Relaxed structures: InSnCrF6

In InSnCrF6, every Sn atom was replaced by Ge or Pb. Each began in the structure of InSnCrF6, and the atoms and the lattice relaxed within its symmetry.

InSnCrF6 (P3), spin-polarized, relaxed in LDA (CP2K):
{"group": "P3", "cell": {"a": 5.626, "c": 4.756}, "sites": [["Cr", "1b", "1/3", "2/3", 0.4488], ["F", "3d", 0.1446, 0.7965, 0.663], ["F", "3d", 0.48, 0.0025, 0.2386], ["In", "1a", 0, 0, 0.044], ["Sn", "1c", "2/3", "1/3", 0.5602]]}

InGeCrF6 (P3), spin-polarized, relaxed in LDA (CP2K):
{"group": "P3", "cell": {"a": 5.523, "c": 5.125}, "sites": [["Cr", "1b", "1/3", "2/3", 0.469], ["F", "3d", 0.1387, 0.7929, 0.6638], ["F", "3d", 0.4825, 0.0107, 0.2645], ["Ge", "1c", "2/3", "1/3", 0.502], ["In", "1a", 0, 0, 0.0016]]}

InPbCrF6 (P3), spin-polarized, relaxed in r2SCAN+rVV10 (our DFT code):
{"group": "P3", "cell": {"a": 5.707, "c": 4.638}, "sites": [["Cr", "1b", "1/3", "2/3", 0.4344], ["F", "3d", 0.1478, 0.7979, 0.6642], ["F", "3d", 0.4823, 0.0007, 0.2209], ["In", "1a", 0, 0, 0.0673], ["Pb", "1c", "2/3", "1/3", 0.6007]]}

InPbCrF6 (P3), spin-polarized, relaxed in LDA (CP2K):
{"group": "P3", "cell": {"a": 5.626, "c": 4.499}, "sites": [["Cr", "1b", "1/3", "2/3", 0.4297], ["F", "3d", 0.1375, 0.7888, 0.661], ["F", "3d", 0.475, 0.0028, 0.2156], ["In", "1a", 0, 0, 0.086], ["Pb", "1c", "2/3", "1/3", 0.6121]]}

InGeCrF6 (P3), held on the lattice of InSnCrF6, spin-polarized, relaxed in rVV10 (our DFT code) (doubtful):
{"group": "P3", "cell": {"a": 5.803, "c": 4.948}, "sites": [["Cr", "1b", "1/3", "2/3", 0.4679], ["F", "3d", 0.1388, 0.7856, 0.6722], ["F", "3d", 0.4805, 0.0099, 0.2528], ["Ge", "1c", "2/3", "1/3", 0.4961], ["In", "1a", 0, 0, 0.0188]]}

InGeCrF6 (P3), held on the lattice of InSnCrF6, spin-polarized, relaxed in LDA (CP2K):
{"group": "P3", "cell": {"a": 5.624, "c": 4.757}, "sites": [["Cr", "1b", "1/3", "2/3", 0.4645], ["F", "3d", 0.1503, 0.801, 0.6715], ["F", "3d", 0.491, 0.0134, 0.2503], ["Ge", "1c", "2/3", "1/3", 0.5026], ["In", "1a", 0, 0, 0.0254]]}
